Relaxed structures: Bi8Te9

A uniaxial stress strained Bi8Te9 along [11-20]. Positive strain is tensile. The atoms and the rest of the lattice relaxed, so that the only stress is the imposed one.

Bi8Te9 (R-3m), +0.75% uniaxial strain along [11-20], relaxed in PBE+D3(BJ):
{"group": "C2/m", "cell": {"a": 7.625, "b": 4.445, "c": 34.005, "beta": 94.02}, "sites": [["Bi", "4i", 0.0882, 0.5, 0.7646], ["Bi", "4i", 0.1177, 0, 0.3533], ["Bi", "4i", 0.147, 0.5, 0.941], ["Bi", "4i", 0.175, 0, 0.5247], ["Te", "2a", 0, 0, 0], ["Te", "4i", 0.0319, 0.5, 0.5959], ["Te", "4i", 0.0617, 0, 0.185], ["Te", "4i", 0.2032, 0.5, 0.1096], ["Te", "4i", 0.235, 0, 0.7053]]}

Bi8Te9 (R-3m), +1.5% uniaxial strain along [11-20], relaxed in PBE+D3(BJ):
{"group": "C2/m", "cell": {"a": 7.608, "b": 4.478, "c": 33.897, "beta": 93.73}, "sites": [["Bi", "4i", 0.0883, 0.5, 0.7647], ["Bi", "4i", 0.1177, 0, 0.3532], ["Bi", "4i", 0.147, 0.5, 0.941], ["Bi", "4i", 0.175, 0, 0.5247], ["Te", "2a", 0, 0, 0], ["Te", "4i", 0.0319, 0.5, 0.5959], ["Te", "4i", 0.0617, 0, 0.1849], ["Te", "4i", 0.2031, 0.5, 0.1096], ["Te", "4i", 0.235, 0, 0.7053]]}

Bi8Te9 (R-3m), +2.25% uniaxial strain along [11-20], relaxed in PBE+D3(BJ):
{"group": "C2/m", "cell": {"a": 7.592, "b": 4.511, "c": 33.779, "beta": 93.45}, "sites": [["Bi", "4i", 0.0883, 0.5, 0.7648], ["Bi", "4i", 0.1177, 0, 0.3532], ["Bi", "4i", 0.1471, 0.5, 0.941], ["Bi", "4i", 0.1751, 0, 0.5247], ["Te", "2a", 0, 0, 0], ["Te", "4i", 0.0319, 0.5, 0.596], ["Te", "4i", 0.0617, 0, 0.1849], ["Te", "4i", 0.2031, 0.5, 0.1096], ["Te", "4i", 0.235, 0, 0.7053]]}

Bi8Te9 (R-3m), +2.25% uniaxial strain along [11-20], other dimensions held, relaxed in PBE+D3(BJ):
{"group": "C2/m", "cell": {"a": 7.641, "b": 4.511, "c": 34.121, "beta": 94.28}, "sites": [["Bi", "4i", 0.0898, 0.5, 0.7642], ["Bi", "4i", 0.1186, 0, 0.3532], ["Bi", "4i", 0.1457, 0.5, 0.9413], ["Bi", "4i", 0.176, 0, 0.5245], ["Te", "2a", 0, 0, 0], ["Te", "4i", 0.0293, 0.5, 0.5964], ["Te", "4i", 0.0585, 0, 0.1859], ["Te", "4i", 0.2061, 0.5, 0.1088], ["Te", "4i", 0.2353, 0, 0.7051]]}
